Relaxed structures: ZrAgCu

One point defect at a time was put into ZrAgCu: Zr vacancy; Zr-on-Ag antisite; C interstitial. The perfect cell has 36 atoms. Its lattice was held, and the atoms relaxed.

ZrAgCu (P-6m2), relaxed in r2SCAN:
{"group": "P-6m2", "cell": {"a": 4.535, "c": 2.846}, "sites": [["Ag", "1d", "1/3", "2/3", 0.5], ["Cu", "1f", "2/3", "1/3", 0.5], ["Zr", "1a", 0, 0, 0]]}

ZrAgCu (P-6m2), relaxed in PBEsol:
{"group": "P-6m2", "cell": {"a": 4.497, "c": 2.814}, "sites": [["Ag", "1b", 0, 0, 0.5], ["Cu", "1d", "1/3", "2/3", 0.5], ["Zr", "1e", "2/3", "1/3", 0]]}

A neutral Zr vacancy in ZrAgCu (P-6m2), 36-atom cell, relaxed in r2SCAN:
{"group": "P-6m2", "cell": {"a": 9.07, "c": 8.537}, "sites": [["Ag", "1f", "2/3", "1/3", 0.5], ["Ag", "2i", "2/3", "1/3", 0.1657], ["Ag", "3k", 0.1638, 0.3277, 0.5], ["Ag", "6n", 0.1644, 0.3288, 0.1625], ["Cu", "1d", "1/3", "2/3", 0.5], ["Cu", "2h", "1/3", "2/3", 0.1557], ["Cu", "3k", 0.3296, 0.1648, 0.5], ["Cu", "6n", 0.3358, 0.1679, 0.1678], ["Zr", "2g", 0, 0, 0.313], ["Zr", "3j", 0.5008, 0.0015, 0], ["Zr", "6n", 0.0027, 0.5014, 0.3337]]}

A neutral Zr vacancy in ZrAgCu (P-6m2), 36-atom cell, relaxed in PBEsol:
{"group": "P-6m2", "cell": {"a": 8.993, "c": 8.441}, "sites": [["Ag", "1f", "2/3", "1/3", 0.5], ["Ag", "2i", "2/3", "1/3", 0.1657], ["Ag", "3k", 0.1638, 0.3275, 0.5], ["Ag", "6n", 0.1648, 0.3295, 0.1628], ["Cu", "1d", "1/3", "2/3", 0.5], ["Cu", "2h", "1/3", "2/3", 0.1574], ["Cu", "3k", 0.33, 0.165, 0.5], ["Cu", "6n", 0.3353, 0.1677, 0.1662], ["Zr", "2g", 0, 0, 0.3115], ["Zr", "3j", 0.5006, 0.0012, 0], ["Zr", "6n", 0.0023, 0.5011, 0.3336]]}

A neutral Zr-on-Ag antisite in ZrAgCu (P-6m2), 36-atom cell, relaxed in r2SCAN:
{"group": "P-6m2", "cell": {"a": 9.07, "c": 8.537}, "sites": [["Ag", "2h", "1/3", "2/3", 0.1656], ["Ag", "3k", 0.3355, 0.1678, 0.5], ["Ag", "6n", 0.3356, 0.1678, 0.1649], ["Cu", "1b", 0, 0, 0.5], ["Cu", "2g", 0, 0, 0.1608], ["Cu", "3k", 0.5007, 0.0015, 0.5], ["Cu", "6n", 0.0024, 0.5012, 0.1777], ["Zr", "1d", "1/3", "2/3", 0.5], ["Zr", "1e", "2/3", "1/3", 0], ["Zr", "2i", "2/3", "1/3", 0.3306], ["Zr", "3j", 0.167, 0.334, 0], ["Zr", "6n", 0.1604, 0.3208, 0.3277]]}

A neutral Zr-on-Ag antisite in ZrAgCu (P-6m2), 36-atom cell, relaxed in PBEsol:
{"group": "P-6m2", "cell": {"a": 8.993, "c": 8.441}, "sites": [["Ag", "2g", 0, 0, 0.3345], ["Ag", "3j", 0.0018, 0.5009, 0], ["Ag", "6n", 0.002, 0.501, 0.3348], ["Cu", "1e", "2/3", "1/3", 0], ["Cu", "2i", "2/3", "1/3", 0.3369], ["Cu", "3j", 0.1676, 0.3352, 0], ["Cu", "6n", 0.1656, 0.3312, 0.3249], ["Zr", "1a", 0, 0, 0], ["Zr", "1d", "1/3", "2/3", 0.5], ["Zr", "2h", "1/3", "2/3", 0.169], ["Zr", "3k", 0.333, 0.1665, 0.5], ["Zr", "6n", 0.3447, 0.1723, 0.1718]]}

A neutral C interstitial in ZrAgCu (P-6m2), 36-atom cell, relaxed in r2SCAN:
{"group": "Amm2", "cell": {"a": 8.537, "b": 9.07, "c": 15.709}, "sites": [["Ag", "2b", 0.5, 0, 0.3356], ["Ag", "2b", 0.5, 0, 0.8338], ["Ag", "4c", 0.1633, 0, 0.3351], ["Ag", "4c", 0.1692, 0, 0.8389], ["Ag", "4e", 0.5, 0.2492, 0.0849], ["Ag", "8f", 0.1716, 0.2489, 0.0847], ["C", "2a", 0, 0, 0.7165], ["Cu", "2b", 0.5, 0, 0.1685], ["Cu", "2b", 0.5, 0, 0.6673], ["Cu", "4c", 0.1738, 0, 0.169], ["Cu", "4c", 0.2052, 0, 0.6684], ["Cu", "4e", 0.5, 0.2498, 0.9186], ["Cu", "8f", 0.1621, 0.2487, 0.4184], ["Zr", "2a", 0, 0, 0.0073], ["Zr", "2a", 0, 0, 0.5048], ["Zr", "4c", 0.3348, 0, 0.4991], ["Zr", "4c", 0.335, 0, 0.0001], ["Zr", "4d", 0, 0.2441, 0.7481], ["Zr", "8f", 0.338, 0.2448, 0.2537]]}

A neutral C interstitial in ZrAgCu (P-6m2), 36-atom cell, relaxed in PBEsol:
{"group": "Amm2", "cell": {"a": 8.441, "b": 8.993, "c": 15.577}, "sites": [["Ag", "2b", 0.5, 0, 0.1679], ["Ag", "2b", 0.5, 0, 0.6667], ["Ag", "4c", 0.1645, 0, 0.6668], ["Ag", "4c", 0.1693, 0, 0.1636], ["Ag", "4e", 0.5, 0.2493, 0.9171], ["Ag", "8f", 0.1705, 0.2492, 0.9173], ["C", "2a", 0, 0, 0.2797], ["Cu", "2b", 0.5, 0, 0.3346], ["Cu", "2b", 0.5, 0, 0.8335], ["Cu", "4c", 0.174, 0, 0.8331], ["Cu", "4c", 0.2021, 0, 0.334], ["Cu", "4e", 0.5, 0.2499, 0.0834], ["Cu", "8f", 0.1635, 0.249, 0.5836], ["Zr", "2a", 0, 0, 0.4981], ["Zr", "2a", 0, 0, 0.9953], ["Zr", "4c", 0.3347, 0, 0.5027], ["Zr", "4c", 0.3348, 0, 0.0017], ["Zr", "4d", 0, 0.247, 0.2532], ["Zr", "8f", 0.3376, 0.2455, 0.7486]]}
